Trigonal AlY2LuO6 from first principles

This crystal was modelled from LaY2LuO6 (P3m1; itself made from La2O3 by substitution) by replacing La by Al.

Structure relaxed by HSE06 in our DFT code. Relaxed separately: r2SCAN (our DFT code) and the machine-learned potential MACE-MPA-0.

Computing times, on virtual CPUs of a shared AMD EPYC server
Method | k-points | One run
HSE06 (our DFT code) | 8×8×2 | 56 s on 2 CPUs
r2SCAN (our DFT code) | 8×8×2 | 27 s on 1 CPU
mBJ (VASP) | 8×8×2 | not given
SCAN+rVV10 (VASP) | 8×8×2 | not given
HSE06+BSE (VASP) | 7×7×2 | not given
MACE-MPA-0 | n/a | under 1 s on 1 CPU
One run is the wall time to compute the 10-atom cell from scratch, at fixed geometry with those k-points, plus any analysis of its bands, orbitals and charges, which differs between methods. The time of a method with +BSE in its name includes its semilocal bands and screening, but not the run whose gap it borrows.

A machine-learned potential finds that this structure, once disturbed, distorts and gains at least 213 meV per atom.

The crystal is trigonal (P3m1). Its primitive cell in POSCAR format:
AlY2LuO6
1.0
3.5075 0 0
-1.7537 3.0375 0
0 0 11.4823
O Y Al Lu
6 2 1 1
Direct
0.6667 0.3333 0.1566
0.3333 0.6667 0.3004
0 0 0.0094
0.6667 0.3333 0.6703
0.3333 0.6667 0.8266
0 0 0.4848
0.6667 0.3333 0.3744
0.6667 0.3333 0.9023
0.3333 0.6667 0.1412
0.3333 0.6667 0.634

Lu has 7 O at 2.07 to 2.65 Å; Al has 4 O at 1.83 to 2.03 Å.

Property | HSE06 | r2SCAN | MACE-MPA-0
Band gap (eV) | 4.81 | 3.92 | n/a
Formation energy (eV/atom) | −3.287 | −3.456 | −3.341
Volume per atom (Å³) | 12.23 | 12.25 | 12.46
Harmonic-mean electron mass (m_e) | n/a | 0.517 | n/a
Harmonic-mean hole mass (m_e) | n/a | 1.06 | n/a
Highest TO phonon at Γ (cm⁻¹) | n/a | n/a | 678

In HSE06 the gap is direct. TM in the program VASP has no result, as it failed a test of convergence. Excitons were added by the Bethe-Salpeter equation (HSE06+BSE, in VASP), on PBEsol bands moved rigidly to the gap of HSE06. The equation's k-mesh and limited bands can put its refractive index 5% off, or 10% near the absorption edge. HSE06's gap is often 1 to 3 eV too narrow in a wide-gap crystal, and about 1 eV in a thin film, which puts the excitons too low by as much, and an index up to 15% too high. In HSE06+BSE, the mean refractive index at 589 nm is 2.17.

At 0 K, PBEsol in our DFT code finds it unstable, with imaginary vibration at the zone centre (down to 31i cm⁻¹).